Relaxed structures: InGa3Al2N6

A uniaxial stress strained InGa3Al2N6 along [100]. Positive strain is tensile. Indices refer to the conventional cell of the ordered crystal (Cm). The atoms and the rest of the lattice relaxed, so that the only stress is the imposed one.

InGa3Al2N6 (Cm), relaxed in PBEsol (VASP):
{"group": "Cm", "cell": {"a": 11.878, "b": 3.207, "c": 7.635, "beta": 105.13}, "sites": [["Al", "2a", 0.0598, 0, 0.6057], ["Al", "2a", 0.2195, 0.5, 0.9427], ["Ga", "2a", 0.1152, 0, 0.2269], ["Ga", "2a", 0.2753, 0.5, 0.5524], ["Ga", "2a", 0.3888, 0, 0.2825], ["In", "2a", 0.4457, 0, 0.8867], ["N", "2a", 0.0201, 0.5, 0.171], ["N", "2a", 0.0801, 0.5, 0.7486], ["N", "2a", 0.1812, 0, 0.4844], ["N", "2a", 0.2364, 0, 0.0906], ["N", "2a", 0.3313, 0.5, 0.8113], ["N", "2a", 0.4066, 0.5, 0.4371]]}

InGa3Al2N6 (Cm), -2% uniaxial strain along [100], relaxed in PBEsol (VASP):
{"group": "Cm", "cell": {"a": 11.64, "b": 3.22, "c": 7.684, "beta": 105.04}, "sites": [["Al", "2a", 0.0592, 0, 0.6063], ["Al", "2a", 0.2191, 0.5, 0.9426], ["Ga", "2a", 0.1157, 0, 0.2283], ["Ga", "2a", 0.2754, 0.5, 0.5535], ["Ga", "2a", 0.3886, 0, 0.2832], ["In", "2a", 0.4458, 0, 0.8894], ["N", "2a", 0.0209, 0.5, 0.1713], ["N", "2a", 0.0795, 0.5, 0.747], ["N", "2a", 0.1815, 0, 0.4844], ["N", "2a", 0.2363, 0, 0.0887], ["N", "2a", 0.3317, 0.5, 0.8105], ["N", "2a", 0.4062, 0.5, 0.435]]}

InGa3Al2N6 (Cm), -1% uniaxial strain along [100], relaxed in PBEsol (VASP):
{"group": "Cm", "cell": {"a": 11.759, "b": 3.213, "c": 7.659, "beta": 105.08}, "sites": [["Al", "2a", 0.0595, 0, 0.606], ["Al", "2a", 0.2193, 0.5, 0.9427], ["Ga", "2a", 0.1155, 0, 0.2276], ["Ga", "2a", 0.2754, 0.5, 0.5529], ["Ga", "2a", 0.3887, 0, 0.2829], ["In", "2a", 0.4458, 0, 0.888], ["N", "2a", 0.0204, 0.5, 0.1711], ["N", "2a", 0.0798, 0.5, 0.7478], ["N", "2a", 0.1814, 0, 0.4844], ["N", "2a", 0.2363, 0, 0.0897], ["N", "2a", 0.3315, 0.5, 0.8109], ["N", "2a", 0.4064, 0.5, 0.4361]]}

InGa3Al2N6 (Cm), +1% uniaxial strain along [100], relaxed in PBEsol (VASP):
{"group": "Cm", "cell": {"a": 11.996, "b": 3.201, "c": 7.61, "beta": 105.19}, "sites": [["Al", "2a", 0.06, 0, 0.6054], ["Al", "2a", 0.2197, 0.5, 0.9427], ["Ga", "2a", 0.115, 0, 0.2262], ["Ga", "2a", 0.2753, 0.5, 0.552], ["Ga", "2a", 0.3888, 0, 0.2822], ["In", "2a", 0.4456, 0, 0.8854], ["N", "2a", 0.0198, 0.5, 0.1709], ["N", "2a", 0.0804, 0.5, 0.7493], ["N", "2a", 0.1811, 0, 0.4846], ["N", "2a", 0.2364, 0, 0.0914], ["N", "2a", 0.3312, 0.5, 0.8118], ["N", "2a", 0.4068, 0.5, 0.438]]}

InGa3Al2N6 (Cm), +2% uniaxial strain along [100], relaxed in PBEsol (VASP):
{"group": "Cm", "cell": {"a": 12.115, "b": 3.196, "c": 7.585, "beta": 105.25}, "sites": [["Al", "2a", 0.0602, 0, 0.6051], ["Al", "2a", 0.2198, 0.5, 0.9427], ["Ga", "2a", 0.1148, 0, 0.2255], ["Ga", "2a", 0.2752, 0.5, 0.5515], ["Ga", "2a", 0.3889, 0, 0.2819], ["In", "2a", 0.4455, 0, 0.8842], ["N", "2a", 0.0195, 0.5, 0.1709], ["N", "2a", 0.0806, 0.5, 0.75], ["N", "2a", 0.1811, 0, 0.4848], ["N", "2a", 0.2364, 0, 0.0922], ["N", "2a", 0.3311, 0.5, 0.8123], ["N", "2a", 0.407, 0.5, 0.4389]]}

InGa3Al2N6 (Cm), +2% uniaxial strain along [100], other dimensions held, relaxed in PBEsol (VASP):
{"group": "Cm", "cell": {"a": 12.115, "b": 3.207, "c": 7.645, "beta": 105.42}, "sites": [["Al", "2a", 0.0601, 0, 0.6053], ["Al", "2a", 0.2199, 0.5, 0.9425], ["Ga", "2a", 0.115, 0, 0.226], ["Ga", "2a", 0.2753, 0.5, 0.5519], ["Ga", "2a", 0.389, 0, 0.282], ["In", "2a", 0.4458, 0, 0.8849], ["N", "2a", 0.0195, 0.5, 0.1708], ["N", "2a", 0.0804, 0.5, 0.7498], ["N", "2a", 0.1809, 0, 0.4847], ["N", "2a", 0.2363, 0, 0.0917], ["N", "2a", 0.3311, 0.5, 0.812], ["N", "2a", 0.4068, 0.5, 0.4384]]}
